Triclinic Li2ZnSiSeSTe2 from first principles

Li2ZnSiSeSTe2 was built from Cu2ZnSiSe2Te2 (C2) by replacing Cu by Li, then replacing 50% of the Se by S in an ordered pattern.

VASP relaxed the cell in PBEsol, with PBE PAW potentials (Li_sv, Si, S, Zn, Se, Te), a 520 eV cutoff, Gaussian smearing of 0.02 eV. A copy was also relaxed with the hybrid HSE06 (VASP) and the machine-learned potential PET-MAD-S 1.6+D3(BJ).

Computing times, on virtual CPUs of a shared Intel Xeon server
Method | k-points | One run
PBEsol (VASP) | 5×5×5 | not given
r2SCAN (GPAW) | 5×5×5 | 3.2 min on 6 CPUs
HSE06 (VASP) | 3×3×3 | not given
PET-MAD-S 1.6+D3(BJ) | n/a | under 1 s on 1 CPU
One run is the wall time to compute the 8-atom cell from scratch, at fixed geometry with those k-points, plus any analysis of its bands, orbitals and charges, which differs between methods. Semilocal runs correct the energies, forces and stresses of HSE06 (VASP) for a coarse k-mesh, and a single run's time leaves them out.

Spin-orbit coupling is left out of the properties listed below, though the crystal holds Te. The formation energy's elemental references include the S8 molecule. The HSE06 k-mesh is coarse, which can put its gap about 0.05 eV off.

Method | Band gap (eV) | Formation energy (eV/atom) | Volume per atom (Å³) | Mean static permittivity
PBEsol | 1.39 | −0.677 | 23.84 | 9.3
HSE06 | 2.39 | −0.812 | 24.42 | n/a
PET-MAD-S 1.6+D3(BJ) | n/a | −0.854 | 23.78 | n/a

In PBEsol the gap is direct; the valence edge is mainly Te p and Se p. The hybrid DD-r2SCANH in the program VASP has no result, as it needs a permittivity, and no sound one was reached.

At 0 K, PBEsol finds no imaginary vibration at the zone centre.

The crystal is triclinic (P1). Its primitive cell in JSON:
{"lattice_angstrom": [[6.5808, -2.8762, 0.2435], [6.5505, 2.8076, 0.2719], [-2.3793, 0.0386, 5.0176]], "species": ["Si", "Li", "Li", "Zn", "S", "Se", "Te", "Te"], "fractional": [[0.972, 0.0335, 0.4955], [0.2442, 0.2429, 0.31], [0.7717, 0.7223, 0.6851], [0.5103, 0.496, 0.0076], [0.8639, 0.3503, 0.3632], [0.6468, 0.1332, 0.6358], [0.3619, 0.904, 0.8582], [0.1068, 0.6401, 0.1446]]}